Ta2Nb2CN3 (P3m1)

Ta2Nb2CN3 was derived from TaNbN2 (P-6m2; itself made from NbN by substitution) by replacing 25% of the N by C in an ordered pattern. Its cell repeats the parent's along one axis only, so it is a superlattice, whose gap and energy can be far from those of a well-mixed alloy.

Our DFT code relaxed the cell in PBEsol, with our DFT code's soft PAW datasets, plane waves to 420 eV, Gaussian smearing of 0.1 eV. A copy was also relaxed with the machine-learned potential PET-OMat-S.

Computing times, on virtual CPUs of a shared Intel Xeon (Granite Rapids) server
Method | k-points | One run
PBEsol (our DFT code) | 14×14×3 | 79 s on 1 CPU
TPSS (VASP) | 14×14×3 | not given
PET-OMat-S | n/a | 1.2 s on 1 CPU
One run is the wall time to compute the 8-atom cell from scratch, at fixed geometry with those k-points, plus any analysis of its bands, orbitals and charges, which differs between methods.

The density of states is a broadened average over interpolated bands, and can be 20% or more from the value at the Fermi level itself. The formation energy's elemental references include diamond-cubic C.

The crystal is trigonal (P3m1). Its primitive cell in POSCAR format:
Ta2Nb2CN3
1.0
2.9802 0 0
-1.4901 2.5809 0
0 0 10.9761
C N Nb Ta
1 3 2 2
Direct
0 0 0.1246
0 0 0.6241
0 0 0.3776
0 0 0.8739
0.6667 0.3333 0.2467
0.6667 0.3333 0.7506
0.3333 0.6667 0.0036
0.3333 0.6667 0.4989

Property | PBEsol | PET-OMat-S
Formation energy (eV/atom) | −1.130 | −0.961
Volume per atom (Å³) | 10.55 | 10.94
Bulk modulus (GPa) | n/a | 321
Density of states within 0.4 eV of E_F (states/eV per atom) | 0.28 | n/a

It has no band gap in PBEsol, and the states at the Fermi level are mainly Ta d and Nb d.

At 0 K, PBEsol finds no imaginary vibration at the zone centre.